Relaxed structures: Ag2Cu2O3

In Ag2Cu2O3, every Ag atom was replaced by Li or Au. Each began in the structure of Ag2Cu2O3, and the atoms and the lattice relaxed within its symmetry.

Li2Cu2O3 (I41/amd), unstable to distortion according to a learned potential, relaxed in PBEsol (Quantum ESPRESSO):
{"group": "I4_1/amd", "origin": 2, "cell": {"a": 5.77, "c": 9.793}, "sites": [["Cu", "8c", 0, 0, 0], ["Li", "8d", 0, 0, 0.5], ["O", "4a", 0, 0.25, 0.875], ["O", "8e", 0, 0.25, 0.1335]]}

Au2Cu2O3 (I41/amd), spin-polarized, relaxed in PBEsol (Quantum ESPRESSO) (doubtful):
{"group": "I4_1/amd", "origin": 2, "cell": {"a": 5.95, "c": 10.382}, "sites": [["Au", "8d", 0, 0, 0.5], ["Cu", "8c", 0, 0, 0], ["O", "4a", 0, 0.25, 0.875], ["O", "8e", 0, 0.25, 0.1181]]}

Au2Cu2O3 (I41/amd), held on the lattice of Ag2Cu2O3, spin-polarized, relaxed in r2SCAN (VASP):
{"group": "I4_1/amd", "origin": 2, "cell": {"a": 5.885, "c": 10.717}, "sites": [["Au", "8d", 0, 0, 0.5], ["Cu", "8c", 0, 0, 0], ["O", "4a", 0, 0.25, 0.875], ["O", "8e", 0, 0.25, 0.1188]]}

Au2Cu2O3 (I41/amd), held on the lattice of Ag2Cu2O3, spin-polarized, relaxed in PBEsol (Quantum ESPRESSO) (doubtful):
{"group": "I4_1/amd", "origin": 2, "cell": {"a": 5.866, "c": 10.594}, "sites": [["Au", "8d", 0, 0, 0.5], ["Cu", "8c", 0, 0, 0], ["O", "4a", 0, 0.25, 0.875], ["O", "8e", 0, 0.25, 0.1175]]}
